Trigonal Cs4PbNi3F12 from first principles

The starting structure is that of Cs4CdNi3F12 (R-3m), with Cd replaced by Pb.

Method
VASP relaxed the atoms and the lattice in PBE+U, with PBE PAW potentials (F, Ni_pv, Cs_sv, Pb_d), a 520 eV cutoff, Gaussian smearing of 0.05 eV, U = 6.2 eV on Ni d and 4×4×4 k-points along the computed cell's own vectors. r2SCAN was run once at that geometry, with no U, from the same starting spins. The spins are collinear and spin–orbit coupling is left out, so no moment has an orbital part. An atom's moment is the part within a sphere round it, so the atoms' moments needn't add up to the cell's. In a test, such moments on V to Ni lay typically 0.2 to 0.4 μB from measured ordered moments. In a test, a search of spin orders like the one below ended with antiparallel spins for three in four known antiferromagnets, and with parallel ones for seven in eight ferromagnets.

Computing times, on virtual CPUs of a shared server
Method | k-points | Work | Runs | Total CPU time
PBE+U (VASP) | 4×4×4 | 1 cell of 20 atoms, relaxed | 4 | 3 h
r2SCAN (VASP) | 4×4×4 | 1 cell of 20 atoms, fixed geometry | 1 | 2.1 h
A total includes any relaxation, mostly from another method's geometry, and further runs for band edges, spin states, other properties or references, whose cells and meshes can differ.

The PBE+U formation energy is against the pure elements, each relaxed by the same method but with no U on Ni. It includes the fitted corrections of Wang et al. (2021) that the Materials Project uses: −0.462 eV for each F and −2.541 eV for each Ni. In a test on known compounds, such values lay typically 0.05 eV per atom from measured enthalpies, and over 0.18 in one case of ten. It doesn't show whether the crystal is stable against other compounds.

Structure
The crystal is trigonal, R-3m (No. 166, hexagonal axes), with a = 6.421 Å, c = 31.206 Å. These and the sites are of the conventional cell, and the computed one has 20 atoms.

Element | Site | Position | Spin moment in PBE+U (μB) | Spin moment in r2SCAN (μB)
F | 18h | 0.0540, 0.5270, 0.1244 | 0.05 | 0.07
F | 18h | 0.1807, 0.3614, 0.0450 | 0.02 | 0.04
Ni | 6c | 0, 0, 0.4129 | 1.83 | 1.75
Ni | 3b | 0, 0, 1/2 | 1.82 | 1.74
Cs | 6c | 0, 0, 0.2826 | 0.00 | 0.00
Cs | 6c | 0, 0, 0.1319 | 0.00 | 0.00
Pb | 3a | 0, 0, 0 | 0.02 | 0.02

Results
Property | Method and value
Net spin moment of the 20-atom cell | PBE+U gives 6.00 μB, r2SCAN gives 6.00 μB
Formation energy | PBE+U gives −2.690 eV/atom
Volume | PBE+U gives 18.57 Å³ per atom

In PBE+U the state given has parallel spins, and a gap at the computed k-points. Its spins started with sizes of 3 μB on Ni. The crystal was first relaxed from a start with parallel spins, and two other patterns of signs were then tried at that geometry. The first state is the one given. The nearest other had antiparallel spins that don't cancel, with a net moment of 2.00 μB for this cell, and lay within 1 meV per atom of Ni of it, above or below. So small a difference leaves the true order open. The relaxation kept the symmetry of the atoms and their starting spins. Any distortions of under 0.02 Å were then averaged out.